Relaxed structures: W2Ru3Ni

Biaxial strain was applied to W2Ru3Ni in the (100) plane. Positive strain is tensile. Indices refer to the conventional cell of the ordered crystal (Cm). The atoms and the rest of the lattice relaxed, so that the only stress is the imposed one.

W2Ru3Ni (Cm), relaxed in optPBE-vdW (VASP):
{"group": "Cm", "cell": {"a": 9.047, "b": 2.747, "c": 7.645, "beta": 114.83}, "sites": [["Ni", "2a", 0.3394, 0, 0.1741], ["Ru", "2a", 0.1676, 0.5, 0.8429], ["Ru", "2a", 0.3274, 0, 0.6637], ["Ru", "2a", 0.4969, 0.5, 0.9928], ["W", "2a", 0.0044, 0, 0.5101], ["W", "2a", 0.1642, 0.5, 0.3164]]}

W2Ru3Ni (Cm), -2.4% biaxial strain in the (100) plane, relaxed in r2SCAN (our DFT code):
{"group": "Cm", "cell": {"a": 9.146, "b": 2.656, "c": 7.376, "beta": 113.24}, "sites": [["Ni", "2a", 0.3521, 0, 0.1818], ["Ru", "2a", 0.1688, 0.5, 0.8523], ["Ru", "2a", 0.3211, 0, 0.6598], ["Ru", "2a", 0.4818, 0.5, 0.9859], ["W", "2a", 0.0079, 0, 0.5127], ["W", "2a", 0.1683, 0.5, 0.3075]]}

W2Ru3Ni (Cm), -2.4% biaxial strain in the (100) plane, relaxed in PBEsol (our DFT code):
{"group": "Cm", "cell": {"a": 9.11, "b": 2.641, "c": 7.356, "beta": 113.3}, "sites": [["Ni", "2a", 0.352, 0, 0.1812], ["Ru", "2a", 0.169, 0.5, 0.8524], ["Ru", "2a", 0.3212, 0, 0.6607], ["Ru", "2a", 0.4819, 0.5, 0.9857], ["W", "2a", 0.0074, 0, 0.5121], ["W", "2a", 0.1684, 0.5, 0.3079]]}

W2Ru3Ni (Cm), -2.4% biaxial strain in the (100) plane, relaxed in optPBE-vdW (VASP):
{"group": "Cm", "cell": {"a": 9.225, "b": 2.681, "c": 7.463, "beta": 113.37}, "sites": [["Ni", "2a", 0.3506, 0, 0.1812], ["Ru", "2a", 0.1685, 0.5, 0.8506], ["Ru", "2a", 0.3221, 0, 0.6597], ["Ru", "2a", 0.4832, 0.5, 0.9868], ["W", "2a", 0.008, 0, 0.5125], ["W", "2a", 0.1676, 0.5, 0.3092]]}

W2Ru3Ni (Cm), -2.4% biaxial strain in the (100) plane, relaxed in HSE06 (our DFT code):
{"group": "Cm", "cell": {"a": 9.11, "b": 2.67, "c": 7.278, "beta": 112.93}, "sites": [["Ni", "2a", 0.3536, 0, 0.1837], ["Ru", "2a", 0.1681, 0.5, 0.8512], ["Ru", "2a", 0.3204, 0, 0.659], ["Ru", "2a", 0.481, 0.5, 0.9843], ["W", "2a", 0.0094, 0, 0.5164], ["W", "2a", 0.1676, 0.5, 0.3055]]}

W2Ru3Ni (Cm), -1.2% biaxial strain in the (100) plane, relaxed in r2SCAN (our DFT code):
{"group": "Cm", "cell": {"a": 9.039, "b": 2.689, "c": 7.466, "beta": 114.06}, "sites": [["Ni", "2a", 0.3452, 0, 0.1766], ["Ru", "2a", 0.1684, 0.5, 0.8471], ["Ru", "2a", 0.3244, 0, 0.6624], ["Ru", "2a", 0.4893, 0.5, 0.9902], ["W", "2a", 0.0059, 0, 0.511], ["W", "2a", 0.1668, 0.5, 0.3127]]}

W2Ru3Ni (Cm), -1.2% biaxial strain in the (100) plane, relaxed in PBEsol (our DFT code):
{"group": "Cm", "cell": {"a": 9.002, "b": 2.674, "c": 7.447, "beta": 114.12}, "sites": [["Ni", "2a", 0.3447, 0, 0.1758], ["Ru", "2a", 0.1682, 0.5, 0.8466], ["Ru", "2a", 0.3251, 0, 0.6637], ["Ru", "2a", 0.4895, 0.5, 0.9903], ["W", "2a", 0.0056, 0, 0.5102], ["W", "2a", 0.167, 0.5, 0.3133]]}

W2Ru3Ni (Cm), -1.2% biaxial strain in the (100) plane, relaxed in optPBE-vdW (VASP):
{"group": "Cm", "cell": {"a": 9.12, "b": 2.714, "c": 7.554, "beta": 114.17}, "sites": [["Ni", "2a", 0.3437, 0, 0.1762], ["Ru", "2a", 0.1679, 0.5, 0.8455], ["Ru", "2a", 0.3254, 0, 0.6624], ["Ru", "2a", 0.4909, 0.5, 0.991], ["W", "2a", 0.0059, 0, 0.5107], ["W", "2a", 0.1661, 0.5, 0.3142]]}

W2Ru3Ni (Cm), -1.2% biaxial strain in the (100) plane, relaxed in HSE06 (our DFT code):
{"group": "Cm", "cell": {"a": 9.002, "b": 2.703, "c": 7.368, "beta": 113.75}, "sites": [["Ni", "2a", 0.3473, 0, 0.1792], ["Ru", "2a", 0.1679, 0.5, 0.8467], ["Ru", "2a", 0.3229, 0, 0.6603], ["Ru", "2a", 0.4882, 0.5, 0.9885], ["W", "2a", 0.0077, 0, 0.5149], ["W", "2a", 0.166, 0.5, 0.3104]]}

W2Ru3Ni (Cm), +1.2% biaxial strain in the (100) plane, relaxed in r2SCAN (our DFT code):
{"group": "Cm", "cell": {"a": 8.904, "b": 2.754, "c": 7.648, "beta": 115.34}, "sites": [["Ni", "2a", 0.3378, 0, 0.1741], ["Ru", "2a", 0.0001, 0, 0.9926], ["Ru", "2a", 0.168, 0.5, 0.8434], ["Ru", "2a", 0.3276, 0, 0.6637], ["W", "2a", 0.0034, 0, 0.5105], ["W", "2a", 0.163, 0.5, 0.3157]]}

W2Ru3Ni (Cm), +1.2% biaxial strain in the (100) plane, relaxed in PBEsol (our DFT code):
{"group": "Cm", "cell": {"a": 8.87, "b": 2.739, "c": 7.628, "beta": 115.34}, "sites": [["Ni", "2a", 0.3376, 0, 0.1732], ["Ru", "2a", 0.1676, 0.5, 0.8425], ["Ru", "2a", 0.3285, 0, 0.6655], ["Ru", "2a", 0.4996, 0.5, 0.9928], ["W", "2a", 0.0033, 0, 0.5097], ["W", "2a", 0.1634, 0.5, 0.3163]]}

W2Ru3Ni (Cm), +1.2% biaxial strain in the (100) plane, relaxed in optPBE-vdW (VASP):
{"group": "Cm", "cell": {"a": 8.992, "b": 2.78, "c": 7.738, "beta": 115.41}, "sites": [["Ni", "2a", 0.3372, 0, 0.1745], ["Ru", "2a", 0.0009, 0, 0.9931], ["Ru", "2a", 0.1675, 0.5, 0.8418], ["Ru", "2a", 0.3284, 0, 0.6636], ["W", "2a", 0.0036, 0, 0.5103], ["W", "2a", 0.1624, 0.5, 0.3167]]}

W2Ru3Ni (Cm), +1.2% biaxial strain in the (100) plane, relaxed in HSE06 (our DFT code):
{"group": "Cm", "cell": {"a": 8.865, "b": 2.768, "c": 7.547, "beta": 115.25}, "sites": [["Ni", "2a", 0.162, 0.5, 0.8247], ["Ru", "2a", 0.1737, 0.5, 0.3369], ["Ru", "2a", 0.3331, 0, 0.1581], ["Ru", "2a", 0.4979, 0.5, 0.0087], ["W", "2a", 0.338, 0, 0.6851], ["W", "2a", 0.4954, 0.5, 0.4864]]}

W2Ru3Ni (Cm), +2.4% biaxial strain in the (100) plane, relaxed in r2SCAN (our DFT code):
{"group": "Cm", "cell": {"a": 8.861, "b": 2.787, "c": 7.738, "beta": 115.91}, "sites": [["Ni", "2a", 0.1632, 0.5, 0.8239], ["Ru", "2a", 0.1721, 0.5, 0.3379], ["Ru", "2a", 0.3316, 0, 0.1562], ["Ru", "2a", 0.4973, 0.5, 0.0082], ["W", "2a", 0.3388, 0, 0.6852], ["W", "2a", 0.4971, 0.5, 0.4886]]}

W2Ru3Ni (Cm), +2.4% biaxial strain in the (100) plane, relaxed in PBEsol (our DFT code):
{"group": "Cm", "cell": {"a": 8.827, "b": 2.771, "c": 7.718, "beta": 115.89}, "sites": [["Ni", "2a", 0.3364, 0, 0.1749], ["Ru", "2a", 0.0023, 0, 0.9922], ["Ru", "2a", 0.1679, 0.5, 0.8426], ["Ru", "2a", 0.3289, 0, 0.6643], ["W", "2a", 0.0028, 0, 0.5105], ["W", "2a", 0.1616, 0.5, 0.3156]]}

W2Ru3Ni (Cm), +2.4% biaxial strain in the (100) plane, relaxed in optPBE-vdW (VASP):
{"group": "Cm", "cell": {"a": 8.949, "b": 2.813, "c": 7.83, "beta": 115.97}, "sites": [["Ni", "2a", 0.1638, 0.5, 0.8234], ["Ru", "2a", 0.1712, 0.5, 0.338], ["Ru", "2a", 0.332, 0, 0.1578], ["Ru", "2a", 0.4967, 0.5, 0.0078], ["W", "2a", 0.3394, 0, 0.6842], ["W", "2a", 0.4968, 0.5, 0.4888]]}

W2Ru3Ni (Cm), +2.4% biaxial strain in the (100) plane, relaxed in HSE06 (our DFT code):
{"group": "Cm", "cell": {"a": 8.829, "b": 2.801, "c": 7.636, "beta": 115.87}, "sites": [["Ni", "2a", 0.1629, 0.5, 0.8227], ["Ru", "2a", 0.1735, 0.5, 0.338], ["Ru", "2a", 0.3329, 0, 0.1583], ["Ru", "2a", 0.4948, 0.5, 0.0095], ["W", "2a", 0.3398, 0, 0.6859], ["W", "2a", 0.4961, 0.5, 0.4855]]}

W2Ru3Ni (Cm), +2.4% biaxial strain in the (100) plane, other dimensions held, relaxed in r2SCAN (our DFT code):
{"group": "Cm", "cell": {"a": 8.998, "b": 2.787, "c": 7.738, "beta": 115.26}, "sites": [["Ni", "2a", 0.3375, 0, 0.176], ["Ru", "2a", 0.002, 0, 0.9921], ["Ru", "2a", 0.1669, 0.5, 0.8414], ["Ru", "2a", 0.3277, 0, 0.663], ["W", "2a", 0.0038, 0, 0.5118], ["W", "2a", 0.1621, 0.5, 0.3157]]}

W2Ru3Ni (Cm), +2.4% biaxial strain in the (100) plane, other dimensions held, relaxed in PBEsol (our DFT code):
{"group": "Cm", "cell": {"a": 8.964, "b": 2.771, "c": 7.718, "beta": 115.3}, "sites": [["Ni", "2a", 0.3372, 0, 0.1749], ["Ru", "2a", 0.0014, 0, 0.9924], ["Ru", "2a", 0.1666, 0.5, 0.8406], ["Ru", "2a", 0.3287, 0, 0.665], ["W", "2a", 0.0036, 0, 0.5108], ["W", "2a", 0.1625, 0.5, 0.3164]]}

W2Ru3Ni (Cm), +2.4% biaxial strain in the (100) plane, other dimensions held, relaxed in optPBE-vdW (VASP):
{"group": "Cm", "cell": {"a": 9.085, "b": 2.813, "c": 7.83, "beta": 115.36}, "sites": [["Ni", "2a", 0.3369, 0, 0.1766], ["Ru", "2a", 0.0029, 0, 0.9928], ["Ru", "2a", 0.1664, 0.5, 0.8397], ["Ru", "2a", 0.3285, 0, 0.6626], ["W", "2a", 0.0039, 0, 0.5115], ["W", "2a", 0.1614, 0.5, 0.3168]]}

W2Ru3Ni (Cm), +2.4% biaxial strain in the (100) plane, other dimensions held, relaxed in HSE06 (our DFT code):
{"group": "Cm", "cell": {"a": 8.953, "b": 2.801, "c": 7.636, "beta": 115.04}, "sites": [["Ni", "2a", 0.3375, 0, 0.1773], ["Ru", "2a", 0.0046, 0, 0.9911], ["Ru", "2a", 0.1654, 0.5, 0.8389], ["Ru", "2a", 0.3266, 0, 0.6627], ["W", "2a", 0.0052, 0, 0.5152], ["W", "2a", 0.1608, 0.5, 0.3148]]}
